Computed properties of Ru2Ni2SiGe (P3m1)

Ru2Ni2SiGe was modelled from Co2Ni2SiGe (P3m1; itself made from Co2Ge by substitution) by replacing Co by Ru.

PBE: plane-wave DFT (VASP), gave the structure
PET-OMat-S: machine-learned potential, relaxed for itself

Computing times, on virtual CPUs of a shared server
Method | k-points | One run
PBE (VASP) | 11×11×7 | 2.1 min on 1 CPU
PET-OMat-S | n/a | under 1 s on 1 CPU
One run is the wall time to compute the 6-atom cell from scratch, at fixed geometry with those k-points, plus any analysis of its bands, orbitals and charges, which differs between methods.

The density of states is a broadened average over interpolated bands, and can be 20% or more from the value at the Fermi level itself. The properties listed below are for a state with no moment on Ni.

Formation energy (eV/atom): PBE gives −0.277, PET-OMat-S gives −0.274
Volume per atom (Å³): PBE gives 12.58, PET-OMat-S gives 12.50
Bulk modulus (GPa): PET-OMat-S gives 215
Density of states at E_F (states/eV per atom): PBE gives 0.73

It has no band gap in PBE, and the states at the Fermi level are mainly Ru d and Ni d.

At 0 K, PET-OMat-S finds no imaginary vibration in a supercell of 48 atoms.

data_Ru2Ni2SiGe
_symmetry_space_group_name_H-M 'P3m1'
_symmetry_Int_Tables_number 156
_cell_length_a 4.108
_cell_length_b 4.108
_cell_length_c 5.167
_cell_angle_alpha 90
_cell_angle_beta 90
_cell_angle_gamma 120
loop_
_atom_site_label
_atom_site_fract_x
_atom_site_fract_y
_atom_site_fract_z
Si1 0.3333 0.6667 0.2903
Ru1 0 0 0.4862
Ru2 0.3333 0.6667 0.814
Ni1 0.6667 0.3333 0.2001
Ni2 0 0 0.0059
Ge1 0.6667 0.3333 0.7035